Relaxed structures: SrGeP2O8

A uniaxial stress strained SrGeP2O8 along [010]. Positive strain is tensile. The atoms and the rest of the lattice relaxed, so that the only stress is the imposed one.

SrGeP2O8 (C2/m), -1% uniaxial strain along [010], relaxed in r2SCAN:
{"group": "C2/m", "cell": {"a": 7.886, "b": 5.04, "c": 7.372, "beta": 94.34}, "sites": [["Ge", "2c", 0, 0, 0.5], ["O", "4i", 0.1911, 0.5, 0.1028], ["O", "4i", 0.2309, 0, 0.5491], ["O", "8j", 0.019, 0.2513, 0.3132], ["P", "4i", 0.1331, 0.5, 0.2929], ["Sr", "2a", 0, 0, 0]]}

SrGeP2O8 (C2/m), -1% uniaxial strain along [010], relaxed in PBEsol:
{"group": "C2/m", "cell": {"a": 7.886, "b": 5.052, "c": 7.353, "beta": 94.09}, "sites": [["Ge", "2c", 0, 0, 0.5], ["O", "4i", 0.1933, 0.5, 0.1004], ["O", "4i", 0.2322, 0, 0.5472], ["O", "8j", 0.0185, 0.2505, 0.3106], ["P", "4i", 0.1338, 0.5, 0.2917], ["Sr", "2a", 0, 0, 0]]}

SrGeP2O8 (C2/m), -0.5% uniaxial strain along [010], relaxed in r2SCAN:
{"group": "C2/m", "cell": {"a": 7.868, "b": 5.065, "c": 7.361, "beta": 94.32}, "sites": [["Ge", "2c", 0, 0, 0.5], ["O", "4i", 0.1911, 0.5, 0.1028], ["O", "4i", 0.2314, 0, 0.5484], ["O", "8j", 0.0186, 0.2516, 0.3131], ["P", "4i", 0.1326, 0.5, 0.2931], ["Sr", "2a", 0, 0, 0]]}

SrGeP2O8 (C2/m), -0.5% uniaxial strain along [010], relaxed in PBEsol:
{"group": "C2/m", "cell": {"a": 7.869, "b": 5.078, "c": 7.342, "beta": 94.06}, "sites": [["Ge", "2c", 0, 0, 0.5], ["O", "4i", 0.1934, 0.5, 0.1004], ["O", "4i", 0.2326, 0, 0.5464], ["O", "8j", 0.0182, 0.2508, 0.3106], ["P", "4i", 0.1333, 0.5, 0.2918], ["Sr", "2a", 0, 0, 0]]}

SrGeP2O8 (C2/m), +0.5% uniaxial strain along [010], relaxed in r2SCAN:
{"group": "C2/m", "cell": {"a": 7.834, "b": 5.116, "c": 7.337, "beta": 94.28}, "sites": [["Ge", "2c", 0, 0, 0.5], ["O", "4i", 0.1911, 0.5, 0.1028], ["O", "4i", 0.2322, 0, 0.547], ["O", "8j", 0.018, 0.2524, 0.3131], ["P", "4i", 0.1315, 0.5, 0.2933], ["Sr", "2a", 0, 0, 0]]}

SrGeP2O8 (C2/m), +0.5% uniaxial strain along [010], relaxed in PBEsol:
{"group": "C2/m", "cell": {"a": 7.837, "b": 5.129, "c": 7.318, "beta": 94.01}, "sites": [["Ge", "2c", 0, 0, 0.5], ["O", "4i", 0.1935, 0.5, 0.1005], ["O", "4i", 0.2335, 0, 0.5451], ["O", "8j", 0.0176, 0.2516, 0.3106], ["P", "4i", 0.1323, 0.5, 0.2921], ["Sr", "2a", 0, 0, 0]]}

SrGeP2O8 (C2/m), +1% uniaxial strain along [010], relaxed in r2SCAN:
{"group": "C2/m", "cell": {"a": 7.818, "b": 5.142, "c": 7.326, "beta": 94.26}, "sites": [["Ge", "2c", 0, 0, 0.5], ["O", "4i", 0.1912, 0.5, 0.1028], ["O", "4i", 0.2326, 0, 0.5464], ["O", "8j", 0.0177, 0.2527, 0.3131], ["P", "4i", 0.1309, 0.5, 0.2934], ["Sr", "2a", 0, 0, 0]]}

SrGeP2O8 (C2/m), +1% uniaxial strain along [010], relaxed in PBEsol:
{"group": "C2/m", "cell": {"a": 7.821, "b": 5.154, "c": 7.307, "beta": 93.98}, "sites": [["Ge", "2c", 0, 0, 0.5], ["O", "4i", 0.1936, 0.5, 0.1005], ["O", "4i", 0.2339, 0, 0.5444], ["O", "8j", 0.0173, 0.2519, 0.3106], ["P", "4i", 0.1318, 0.5, 0.2922], ["Sr", "2a", 0, 0, 0]]}

SrGeP2O8 (C2/m), +1% uniaxial strain along [010], other dimensions held, relaxed in r2SCAN:
{"group": "C2/m", "cell": {"a": 7.851, "b": 5.142, "c": 7.349, "beta": 94.3}, "sites": [["Ge", "2c", 0, 0, 0.5], ["O", "4i", 0.1912, 0.5, 0.1035], ["O", "4i", 0.2317, 0, 0.5473], ["O", "8j", 0.0187, 0.2528, 0.3136], ["P", "4i", 0.1316, 0.5, 0.2937], ["Sr", "2a", 0, 0, 0]]}

SrGeP2O8 (C2/m), +1% uniaxial strain along [010], other dimensions held, relaxed in PBEsol:
{"group": "C2/m", "cell": {"a": 7.853, "b": 5.154, "c": 7.33, "beta": 94.03}, "sites": [["Ge", "2c", 0, 0, 0.5], ["O", "4i", 0.1936, 0.5, 0.1012], ["O", "4i", 0.233, 0, 0.5453], ["O", "8j", 0.0183, 0.2519, 0.3111], ["P", "4i", 0.1324, 0.5, 0.2924], ["Sr", "2a", 0, 0, 0]]}
